Relaxed structures: ErPd2Si2

Films of ErPd2Si2 with (100) faces were cut to different thicknesses. Each has the bulk's composition, and bare surfaces. The in-plane lattice was held at the bulk's, and all atoms relaxed.

ErPd2Si2 (I4/mmm), spin-polarized, relaxed in PBEsol:
{"group": "I4/mmm", "cell": {"a": 4.091, "c": 9.93}, "sites": [["Er", "2a", 0, 0, 0], ["Pd", "4d", 0, 0.5, 0.25], ["Si", "4e", 0, 0, 0.3833]]}

ErPd2Si2 (I4/mmm), spin-polarized, relaxed in r2SCAN:
{"group": "I4/mmm", "cell": {"a": 4.112, "c": 9.938}, "sites": [["Er", "2a", 0, 0, 0], ["Pd", "4d", 0, 0.5, 0.25], ["Si", "4e", 0, 0, 0.384]]}

The (100) surface of ErPd2Si2 (I4/mmm), 4.1 Å film, spin-polarized, relaxed in PBEsol:
10
Lattice="9.93 0 0 0 4.0915 0 0 0 15.0457" pbc="T T F"
Si 1.21 2.046 6.352
Si 8.72 2.046 6.352
Pd 2.381 0 6.627
Pd 7.549 0 6.627
Er 4.965 2.046 6.784
Er 0 0 8.262
Pd 2.584 2.046 8.419
Pd 7.346 2.046 8.419
Si 3.755 0 8.694
Si 6.175 0 8.694

The (100) surface of ErPd2Si2 (I4/mmm), 8.2 Å film, spin-polarized, relaxed in PBEsol:
20
Lattice="9.93 0 0 0 4.0915 0 0 0 19.1371" pbc="T T F"
Si 1.213 2.046 6.374
Si 8.717 2.046 6.374
Pd 2.369 0 6.641
Pd 7.561 0 6.641
Er 4.965 2.046 6.638
Er 0 0 8.477
Si 3.796 0 8.55
Si 6.134 0 8.55
Pd 2.481 2.046 8.546
Pd 7.449 2.046 8.546
Pd 2.484 0 10.591
Pd 7.446 0 10.591
Si 1.169 2.046 10.588
Si 8.761 2.046 10.588
Er 4.965 2.046 10.66
Er 0 0 12.499
Pd 2.596 2.046 12.496
Pd 7.334 2.046 12.496
Si 3.752 0 12.763
Si 6.178 0 12.763
